Relaxed structures from a DFT study of interstitial K in MoS2 (P63/mmc)

They can include metastable forms and reference structures, such as a clean host or a free molecule. Learned potentials proposed many of the starting structures, and made any amorphous part.

A periodic cell (KMo18S36, charge +1), relaxed in r2SCAN+rVV10:
55
Lattice="9.5196 0 0 4.7598 8.2442 0 0 0 12.4361" pbc="T T T"
S 4.733 0.965 1.732
S 3.163 3.684 1.733
S 6.3 3.681 1.73
S 9.491 3.686 1.698
S 7.898 6.444 1.697
S 11.082 6.443 1.699
S 1.652 0.999 1.811
S 7.817 0.993 1.807
S 4.729 6.333 1.814
Mo 3.175 1.876 3.323
Mo 6.288 1.875 3.32
Mo 9.49 1.868 3.285
Mo 4.731 4.567 3.324
Mo 7.901 4.605 3.254
Mo 11.073 4.604 3.256
Mo 6.326 7.347 3.286
Mo 12.647 7.344 3.289
Mo 9.486 7.351 3.255
S 1.561 0.943 4.84
S 7.906 0.943 4.841
S 9.49 3.702 4.809
S 4.733 6.438 4.842
S 7.913 6.432 4.809
S 11.063 6.431 4.812
S 4.734 0.916 4.854
S 3.122 3.704 4.856
S 6.342 3.702 4.854
S 3.186 1.836 7.61
S 6.336 1.834 7.612
S 9.517 1.828 7.58
S 4.76 4.565 7.613
S 7.907 4.564 7.568
S 11.127 4.562 7.566
S 6.344 7.322 7.582
S 9.515 7.349 7.568
S 12.689 7.322 7.582
Mo 1.602 0.922 9.133
Mo 7.924 0.919 9.136
Mo 9.518 3.698 9.098
Mo 4.761 6.398 9.138
Mo 7.962 6.39 9.102
Mo 11.076 6.39 9.099
Mo 4.763 0.914 9.167
Mo 3.176 3.662 9.166
Mo 6.349 3.662 9.168
S 9.521 1.933 10.608
S 6.433 7.274 10.616
S 12.597 7.267 10.611
S 3.168 1.823 10.723
S 6.351 1.822 10.725
S 4.759 4.58 10.724
S 7.949 4.584 10.693
S 11.086 4.582 10.689
S 9.517 7.302 10.69
K 9.504 0.011 12.429

A periodic cell (KMo38S76, charge +1), relaxed in r2SCAN+rVV10:
115
Lattice="-11.1062 -8.2442 0 1.5866 -13.7404 0 -3.1732 -5.4962 12.4361" pbc="T T T"
K -11.102 -8.246 -0.001
S -9.534 -18.33 1.646
S -6.346 -18.311 1.639
S -7.947 -15.571 1.603
S -4.759 -15.544 1.604
S -1.576 -15.538 1.649
S -9.548 -12.815 1.64
S -6.378 -12.796 1.605
S -3.189 -12.789 1.638
S -1.613 -10.067 1.641
S -7.976 -10.043 1.649
S -4.793 -10.05 1.615
S -6.364 -7.296 1.643
S -3.189 -7.31 1.607
S -0.014 -7.328 1.614
S -4.76 -4.551 1.616
S -1.59 -4.567 1.644
S -7.857 -20.995 1.786
S -0.101 -12.755 1.778
S -11.123 -10.168 1.788
Mo -7.94 -17.388 3.181
Mo -4.765 -17.371 3.17
Mo -9.527 -14.655 3.17
Mo -6.362 -14.637 3.152
Mo -3.191 -14.629 3.182
Mo -7.954 -11.896 3.183
Mo -4.793 -11.888 3.17
Mo -6.365 -9.139 3.187
Mo -3.199 -9.134 3.173
Mo -0.017 -9.146 3.186
Mo -4.764 -6.39 3.174
Mo -1.605 -6.408 3.174
Mo -3.184 -3.645 3.189
Mo -9.535 -20.118 3.26
Mo -6.308 -20.102 3.259
Mo -0.029 -14.644 3.261
Mo -11.121 -11.955 3.26
Mo -1.653 -11.86 3.254
Mo -9.524 -9.15 3.261
S -3.189 -18.297 4.726
S -11.116 -15.56 4.725
S -7.933 -15.554 4.717
S -4.783 -15.542 4.717
S -6.367 -12.818 4.719
S -4.78 -10.06 4.726
S -3.188 -7.312 4.725
S -7.923 -21.035 4.807
S -9.529 -18.271 4.76
S -6.338 -18.251 4.758
S -1.631 -15.563 4.762
S -9.502 -12.856 4.76
S -3.243 -12.808 4.757
S -0.042 -12.789 4.805
S -11.122 -10.09 4.808
S -7.926 -10.077 4.762
S -1.623 -10.013 4.759
S -6.311 -7.315 4.762
S -1.631 -4.607 4.762
S -1.571 -17.391 7.627
S -12.651 -14.692 7.628
S -4.769 -6.446 7.628
S -11.062 -22.874 7.673
S -9.504 -20.169 7.71
S -6.381 -20.166 7.673
S -11.07 -17.469 7.675
S -7.912 -17.421 7.708
S -4.766 -17.404 7.673
S -9.45 -14.672 7.677
S -6.325 -14.663 7.715
S -3.191 -14.626 7.675
S -11.062 -11.918 7.673
S -7.91 -11.938 7.717
S -4.76 -11.926 7.718
S -1.577 -11.921 7.71
S -9.504 -9.184 7.709
S -6.354 -9.23 7.677
S -3.164 -9.21 7.675
Mo -9.509 -23.836 9.246
Mo -12.675 -18.335 9.248
Mo -6.327 -18.343 9.248
Mo -3.169 -18.331 9.174
Mo -11.039 -15.621 9.179
Mo -1.572 -15.526 9.175
Mo -12.663 -12.837 9.173
Mo -6.384 -7.379 9.176
Mo -3.158 -7.363 9.175
Mo -11.088 -21.073 9.261
Mo -7.929 -21.091 9.261
Mo -9.494 -18.347 9.262
Mo -7.9 -15.593 9.264
Mo -4.739 -15.585 9.252
Mo -9.502 -12.852 9.252
Mo -6.331 -12.844 9.283
Mo -3.166 -12.825 9.265
Mo -7.928 -10.11 9.265
Mo -4.753 -10.094 9.254
S -1.569 -17.314 10.647
S -4.835 -6.485 10.65
S -12.59 -14.727 10.654
S -11.103 -22.915 10.791
S -7.933 -22.93 10.819
S -12.679 -20.154 10.82
S -9.504 -20.171 10.828
S -6.328 -20.185 10.792
S -11.079 -17.414 10.793
S -7.9 -17.431 10.819
S -4.717 -17.438 10.786
S -9.504 -14.693 10.796
S -6.315 -14.686 10.83
S -3.144 -14.666 10.795
S -11.117 -11.943 10.786
S -7.934 -11.937 10.831
S -4.745 -11.91 10.832
S -6.347 -9.17 10.796
S -3.159 -9.15 10.787

A periodic cell (KMo18S36, charge +1), relaxed in HSE06:
{"group": "P-1", "cell": {"a": 9.52, "b": 9.52, "c": 12.436, "alpha": 90.0, "beta": 90.0, "gamma": 120.0}, "sites": [["K", "1h", 0.5, 0.5, 0.5], ["Mo", "2i", 0.0532, 0.2781, 0.2319], ["Mo", "2i", 0.0569, 0.6138, 0.2372], ["Mo", "2i", 0.057, 0.9471, 0.2373], ["Mo", "2i", 0.2741, 0.0495, 0.7678], ["Mo", "2i", 0.2742, 0.7216, 0.7681], ["Mo", "2i", 0.275, 0.3857, 0.7649], ["Mo", "2i", 0.3894, 0.6147, 0.2347], ["Mo", "2i", 0.3897, 0.279, 0.235], ["Mo", "2i", 0.3903, 0.9472, 0.2372], ["S", "2i", 0.0521, 0.6055, 0.8895], ["S", "2i", 0.0524, 0.9439, 0.8895], ["S", "2i", 0.0525, 0.2746, 0.8859], ["S", "2i", 0.0543, 0.2757, 0.6393], ["S", "2i", 0.0546, 0.6113, 0.6421], ["S", "2i", 0.0549, 0.9406, 0.6419], ["S", "2i", 0.2675, 0.3855, 0.3524], ["S", "2i", 0.2786, 0.7257, 0.114], ["S", "2i", 0.2789, 0.0567, 0.1141], ["S", "2i", 0.2797, 0.3913, 0.1116], ["S", "2i", 0.28, 0.7245, 0.3606], ["S", "2i", 0.2802, 0.0589, 0.3608], ["S", "2i", 0.3805, 0.6149, 0.6474], ["S", "2i", 0.3814, 0.2638, 0.647], ["S", "2i", 0.3843, 0.9409, 0.6421], ["S", "2i", 0.3869, 0.6088, 0.8883], ["S", "2i", 0.387, 0.2755, 0.8883], ["S", "2i", 0.3902, 0.9439, 0.8894]]}

A periodic cell (KMo18S36, net moment 1 μB), relaxed in HSE06:
{"group": "P-1", "cell": {"a": 9.52, "b": 9.52, "c": 12.436, "alpha": 90.0, "beta": 90.0, "gamma": 120.0}, "sites": [["K", "1h", 0.5, 0.5, 0.5], ["Mo", "2i", 0.0523, 0.277, 0.2313], ["Mo", "2i", 0.0565, 0.6135, 0.2363], ["Mo", "2i", 0.0573, 0.9473, 0.2365], ["Mo", "2i", 0.2724, 0.0487, 0.7686], ["Mo", "2i", 0.2728, 0.7218, 0.7688], ["Mo", "2i", 0.2747, 0.3857, 0.7657], ["Mo", "2i", 0.3884, 0.6152, 0.2339], ["Mo", "2i", 0.3891, 0.9471, 0.2364], ["Mo", "2i", 0.3895, 0.2792, 0.2343], ["S", "2i", 0.0516, 0.6054, 0.8906], ["S", "2i", 0.0519, 0.9441, 0.8906], ["S", "2i", 0.0525, 0.2744, 0.8866], ["S", "2i", 0.0542, 0.2754, 0.6403], ["S", "2i", 0.0545, 0.6111, 0.6428], ["S", "2i", 0.0545, 0.941, 0.6422], ["S", "2i", 0.2674, 0.3859, 0.3513], ["S", "2i", 0.2783, 0.7258, 0.113], ["S", "2i", 0.2789, 0.0571, 0.1133], ["S", "2i", 0.2794, 0.3913, 0.111], ["S", "2i", 0.2796, 0.7244, 0.3597], ["S", "2i", 0.28, 0.0592, 0.3599], ["S", "2i", 0.3804, 0.6153, 0.6485], ["S", "2i", 0.3817, 0.264, 0.6483], ["S", "2i", 0.3845, 0.9411, 0.6431], ["S", "2i", 0.3867, 0.609, 0.889], ["S", "2i", 0.3871, 0.2756, 0.8889], ["S", "2i", 0.3904, 0.9442, 0.89]]}

A periodic cell (KMo18S36, charge +1), relaxed in DD-RSH-CAM:
{"group": "P-1", "cell": {"a": 9.52, "b": 9.52, "c": 12.436, "alpha": 90.0, "beta": 90.0, "gamma": 120.0}, "sites": [["K", "1h", 0.5, 0.5, 0.5], ["Mo", "2i", 0.0531, 0.2781, 0.2318], ["Mo", "2i", 0.0569, 0.6138, 0.2371], ["Mo", "2i", 0.057, 0.9471, 0.2373], ["Mo", "2i", 0.2741, 0.0494, 0.7679], ["Mo", "2i", 0.2742, 0.7216, 0.7681], ["Mo", "2i", 0.275, 0.3857, 0.7649], ["Mo", "2i", 0.3894, 0.6147, 0.2347], ["Mo", "2i", 0.3897, 0.279, 0.235], ["Mo", "2i", 0.3903, 0.9472, 0.2372], ["S", "2i", 0.052, 0.6055, 0.8896], ["S", "2i", 0.0523, 0.9439, 0.8895], ["S", "2i", 0.0525, 0.2746, 0.8859], ["S", "2i", 0.0543, 0.2757, 0.6393], ["S", "2i", 0.0546, 0.6113, 0.6422], ["S", "2i", 0.0549, 0.9406, 0.6419], ["S", "2i", 0.2674, 0.3855, 0.3523], ["S", "2i", 0.2786, 0.7257, 0.1139], ["S", "2i", 0.2789, 0.0567, 0.1141], ["S", "2i", 0.2797, 0.3913, 0.1115], ["S", "2i", 0.28, 0.7245, 0.3605], ["S", "2i", 0.2802, 0.0589, 0.3607], ["S", "2i", 0.3805, 0.6149, 0.6475], ["S", "2i", 0.3813, 0.2637, 0.6472], ["S", "2i", 0.3843, 0.9409, 0.6422], ["S", "2i", 0.3869, 0.6088, 0.8883], ["S", "2i", 0.387, 0.2755, 0.8883], ["S", "2i", 0.3902, 0.9439, 0.8894]]}

A periodic cell (KMo18S36, net moment 1 μB), relaxed in DD-RSH-CAM:
{"group": "P-1", "cell": {"a": 9.52, "b": 9.52, "c": 12.436, "alpha": 90.0, "beta": 90.0, "gamma": 120.0}, "sites": [["K", "1h", 0.5, 0.5, 0.5], ["Mo", "2i", 0.0523, 0.2771, 0.2312], ["Mo", "2i", 0.0565, 0.6135, 0.2363], ["Mo", "2i", 0.0573, 0.9473, 0.2364], ["Mo", "2i", 0.2725, 0.0487, 0.7686], ["Mo", "2i", 0.2729, 0.7218, 0.7689], ["Mo", "2i", 0.2747, 0.3858, 0.7658], ["Mo", "2i", 0.3884, 0.6152, 0.2338], ["Mo", "2i", 0.3891, 0.9471, 0.2364], ["Mo", "2i", 0.3895, 0.2792, 0.2343], ["S", "2i", 0.0516, 0.6054, 0.8907], ["S", "2i", 0.0519, 0.9441, 0.8906], ["S", "2i", 0.0525, 0.2744, 0.8866], ["S", "2i", 0.0542, 0.2754, 0.6404], ["S", "2i", 0.0545, 0.941, 0.6423], ["S", "2i", 0.0545, 0.6111, 0.6429], ["S", "2i", 0.2674, 0.3858, 0.3511], ["S", "2i", 0.2783, 0.7257, 0.113], ["S", "2i", 0.2789, 0.0571, 0.1133], ["S", "2i", 0.2795, 0.3913, 0.111], ["S", "2i", 0.2796, 0.7244, 0.3595], ["S", "2i", 0.28, 0.0591, 0.3598], ["S", "2i", 0.3804, 0.6153, 0.6487], ["S", "2i", 0.3817, 0.264, 0.6484], ["S", "2i", 0.3845, 0.9411, 0.6433], ["S", "2i", 0.3866, 0.6089, 0.8891], ["S", "2i", 0.3871, 0.2756, 0.8889], ["S", "2i", 0.3904, 0.9441, 0.8901]]}
